Relaxed structures: AgInTe2

The amount of P in AgInTe2 was varied, by putting it in place of one Ag atom in cells of 32 and 16 atoms. In each cell the atoms and the lattice relaxed.

P substituting for Ag in AgInTe2 (I-42d), 12.5% P, relaxed in r2SCAN:
32
Lattice="6.4036 -6.6122 0.0956 -6.4779 -6.687 -0.026 -6.5596 0.0319 -12.8075" pbc="T T T"
In -3.592 -9.917 -12.692
Ag -0.357 -6.559 -12.66
Te -5.052 -1.705 -11.321
Te -5.07 -7.905 -11.19
Te -8.315 -4.881 -11.152
Te -1.589 -4.702 -11.023
In -9.841 -6.821 -9.775
In -3.193 -6.475 -9.591
Ag -6.522 -3.322 -9.587
P -5.771 -9.266 -9.171
Te -7.901 -8.323 -8.206
Te -1.824 -8.339 -7.953
Te -4.909 -4.923 -7.987
Te -4.875 -11.988 -7.808
Ag -3.06 -3.369 -6.556
Ag -3.525 -9.971 -6.44
In -6.539 -6.583 -6.391
In -0.108 -6.867 -6.27
Te -4.982 -8.304 -4.767
Te -1.679 -5.037 -4.779
Te -1.825 -11.573 -4.744
Te 1.631 -8.456 -4.745
In -0.06 -10.059 -3.152
Ag -3.302 -6.683 -3.204
Ag 3.145 -6.682 -3.19
In -0.106 -3.327 -3.158
Te -1.731 -8.382 -1.614
Te -4.938 -5.105 -1.566
Te 1.513 -5.035 -1.597
Te -1.752 -1.676 -1.542
Ag -0.346 -6.513 -0.113
In 3.21 -3.46 0.024

P substituting for Ag in AgInTe2 (I-42d), 12.5% P, relaxed in PBEsol:
32
Lattice="6.3529 -6.4765 0.1174 -6.412 -6.5356 -0.0306 -6.527 0.0552 -12.7753" pbc="T T T"
In -3.539 -9.687 -12.643
Ag -0.388 -6.315 -12.566
Te -5.103 -1.631 -11.317
Te -5.065 -7.738 -11.162
Te -8.215 -4.778 -11.127
Te -1.573 -4.473 -10.934
In -9.78 -6.681 -9.759
In -3.185 -6.31 -9.588
Ag -6.5 -3.23 -9.589
P -5.773 -9.2 -9.166
Te -7.868 -8.179 -8.161
Te -4.889 -4.751 -7.99
Te -1.825 -8.166 -7.936
Te -4.765 -11.645 -7.733
Ag -3.072 -3.285 -6.534
In -6.444 -6.455 -6.398
Ag -3.345 -9.769 -6.306
In -0.137 -6.67 -6.262
Te 1.629 -8.242 -4.75
Te -4.881 -8.13 -4.763
Te -1.725 -4.892 -4.757
Te -1.788 -11.376 -4.683
Ag -3.292 -6.519 -3.198
In -0.04 -9.819 -3.127
Ag 3.096 -6.566 -3.148
In -0.115 -3.231 -3.136
Te -1.737 -8.158 -1.623
Te -4.891 -5.006 -1.561
Te 1.474 -4.972 -1.599
Te -1.722 -1.556 -1.516
Ag -0.311 -6.424 -0.088
In 3.156 -3.398 0.016

P substituting for Ag in AgInTe2 (I-42d), 12.5% P, relaxed in HSE06:
32
Lattice="6.4487 -6.6155 0.1037 -6.5135 -6.6808 -0.0387 -6.6214 0.0324 -12.8131" pbc="T T T"
In -3.6 -9.927 -12.692
Ag -0.355 -6.569 -12.668
Te -5.085 -1.69 -11.309
Te -5.107 -7.966 -11.166
Te -8.377 -4.902 -11.184
Te -1.691 -4.732 -11.066
In -9.91 -6.805 -9.781
In -3.264 -6.483 -9.602
Ag -6.603 -3.326 -9.604
P -5.89 -9.336 -9.188
Te -7.964 -8.288 -8.222
Te -1.828 -8.288 -7.966
Te -4.958 -4.921 -8
Te -4.819 -11.965 -7.772
Ag -3.114 -3.354 -6.55
Ag -3.433 -9.95 -6.372
In -6.562 -6.593 -6.413
In -0.105 -6.815 -6.302
Te 1.59 -8.435 -4.758
Te -5.022 -8.303 -4.779
Te -1.689 -5.024 -4.792
Te -1.784 -11.61 -4.723
Ag -3.334 -6.67 -3.209
Ag 3.135 -6.698 -3.174
In -0.12 -3.326 -3.172
In -0.063 -10.041 -3.15
Te -1.75 -8.385 -1.623
Te -4.967 -5.059 -1.574
Te 1.507 -5.01 -1.607
Te -1.762 -1.687 -1.553
Ag -0.297 -6.559 -0.105
In 3.2 -3.446 0.011
